Relaxed structures: Mo3NbS4Se4

In Mo3NbS4Se4, one Se atom in 12 (site 1 of 4) was replaced by As, Br or I. All runs used one cell of 36 atoms, in which the atoms and the lattice relaxed.

Mo3NbS4Se4 (P3m1), relaxed in PBE+D3(BJ) (VASP):
{"group": "P3m1", "cell": {"a": 3.251, "c": 24.57}, "sites": [["Mo", "1a", 0, 0, 0.1329], ["Mo", "1b", "1/3", "2/3", 0.3714], ["Mo", "1b", "1/3", "2/3", 0.8731], ["Nb", "1a", 0, 0, 0.6226], ["S", "1a", 0, 0, 0.3101], ["S", "1b", "1/3", "2/3", 0.1944], ["S", "1b", "1/3", "2/3", 0.5581], ["S", "1b", "1/3", "2/3", 0.6869], ["Se", "1a", 0, 0, 0.4407], ["Se", "1a", 0, 0, 0.8044], ["Se", "1a", 0, 0, 0.9416], ["Se", "1b", "1/3", "2/3", 0.0637]]}

As substituting for Se (site 1 of 4) in Mo3NbS4Se4 (P3m1), 1 in 12, relaxed in PBE+D3(BJ) (VASP):
{"group": "P31m", "cell": {"a": 5.635, "c": 24.402}, "sites": [["As", "1a", 0, 0, 0.4435], ["Mo", "1a", 0, 0, 0.1339], ["Mo", "2b", "1/3", "2/3", 0.1339], ["Mo", "3c", 0, 0.3333, 0.3726], ["Mo", "3c", 0, 0.3333, 0.8718], ["Nb", "1a", 0, 0, 0.6222], ["Nb", "2b", "1/3", "2/3", 0.6212], ["S", "1a", 0, 0, 0.3116], ["S", "2b", "1/3", "2/3", 0.311], ["S", "3c", 0, 0.3316, 0.5567], ["S", "3c", 0, 0.3332, 0.1957], ["S", "3c", 0, 0.3343, 0.6863], ["Se", "1a", 0, 0, 0.8028], ["Se", "1a", 0, 0, 0.9408], ["Se", "2b", "1/3", "2/3", 0.4421], ["Se", "2b", "1/3", "2/3", 0.8028], ["Se", "2b", "1/3", "2/3", 0.9408], ["Se", "3c", 0, 0.3334, 0.0642]]}

Br substituting for Se (site 1 of 4) in Mo3NbS4Se4 (P3m1), 1 in 12, relaxed in PBE+D3(BJ) (VASP):
{"group": "P31m", "cell": {"a": 5.63, "c": 24.461}, "sites": [["Br", "1a", 0, 0, 0.5535], ["Mo", "1a", 0, 0, 0.8674], ["Mo", "2b", "1/3", "2/3", 0.8674], ["Mo", "3c", 0, 0.3333, 0.1283], ["Mo", "3c", 0, 0.339, 0.6256], ["Nb", "1a", 0, 0, 0.3791], ["Nb", "2b", "1/3", "2/3", 0.3788], ["S", "1a", 0, 0, 0.6863], ["S", "2b", "1/3", "2/3", 0.6881], ["S", "3c", 0, 0.333, 0.3146], ["S", "3c", 0, 0.3332, 0.8055], ["S", "3c", 0, 0.334, 0.4438], ["Se", "1a", 0, 0, 0.0595], ["Se", "1a", 0, 0, 0.1973], ["Se", "2b", "1/3", "2/3", 0.0595], ["Se", "2b", "1/3", "2/3", 0.1973], ["Se", "2b", "1/3", "2/3", 0.5553], ["Se", "3c", 0, 0.3334, 0.9369]]}

I substituting for Se (site 1 of 4) in Mo3NbS4Se4 (P3m1), 1 in 12, relaxed in PBE+D3(BJ) (VASP):
{"group": "P31m", "cell": {"a": 5.641, "c": 24.58}, "sites": [["I", "1a", 0, 0, 0.5477], ["Mo", "1a", 0, 0, 0.8683], ["Mo", "2b", "1/3", "2/3", 0.8682], ["Mo", "3c", 0, 0.3334, 0.1277], ["Mo", "3c", 0, 0.3394, 0.6279], ["Nb", "1a", 0, 0, 0.3774], ["Nb", "2b", "1/3", "2/3", 0.3771], ["S", "1a", 0, 0, 0.688], ["S", "2b", "1/3", "2/3", 0.6902], ["S", "3c", 0, 0.333, 0.3134], ["S", "3c", 0, 0.3332, 0.8067], ["S", "3c", 0, 0.335, 0.4417], ["Se", "1a", 0, 0, 0.0594], ["Se", "1a", 0, 0, 0.1963], ["Se", "2b", "1/3", "2/3", 0.0593], ["Se", "2b", "1/3", "2/3", 0.1963], ["Se", "2b", "1/3", "2/3", 0.5581], ["Se", "3c", 0, 0.3334, 0.9373]]}
